Crystal record: Hg2PbS3 (P-3m1)

This crystal was built from Mg2PbS3 (P-3m1) by replacing Mg by Hg.

Method
We optimised the atoms and lattice with plane-wave r2SCAN in VASP, keeping the symmetry. For comparison we relaxed it with PBEsol (GPAW) and the machine-learned potential MACE-MPA-0.

Computing times, on virtual CPUs of a shared Intel Xeon server
Method | k-points | One run
r2SCAN (VASP) | 11×11×4 | not given
PBEsol (GPAW) | 11×11×4 | 2.2 min on 2 CPUs
SCAN (VASP) | 11×11×4 | not given
MN15-L (VASP) | 11×11×4 | not given
HSE06 (VASP) | 10×10×4 | not given
MACE-MPA-0 | n/a | under 1 s on 1 CPU
One run is the wall time to compute the 6-atom cell from scratch, at fixed geometry with those k-points, plus any analysis of its bands, orbitals and charges, which differs between methods. HSE06 (VASP) takes its exact exchange from every second k-point along each axis.

A machine-learned potential finds that this structure, once disturbed, distorts and gains at least 100 meV per atom. The formation energy's elemental references include the S8 molecule. The density of states is a broadened average over interpolated bands, and can be 20% or more from the value at the Fermi level itself.

Properties
Property | r2SCAN | PBEsol | MACE-MPA-0
Formation energy (eV/atom) | −0.257 | −0.261 | −0.144
Volume per atom (Å³) | 22.75 | 21.93 | 23.27
Density of states at E_F (states/eV per atom) | 0.12 | 0.14 | n/a

It has no band gap in r2SCAN. It has none in HSE06 either. Local-orbital PBEsol in the program SIESTA disagrees on the formation energy, giving −0.416 eV/atom.

Stability
At 0 K, MACE-MPA-0 finds it unstable, with imaginary vibration at the zone centre (down to 112i cm⁻¹).

Structure
Trigonal, P-3m1 (No. 164), with a = 4.025 Å, c = 9.730 Å
Hg 2d (1/3, 2/3, 0.342)
S 1b (0, 0, 1/2), 2d (2/3, 1/3, 0.183)
Pb 1a (0, 0, 0)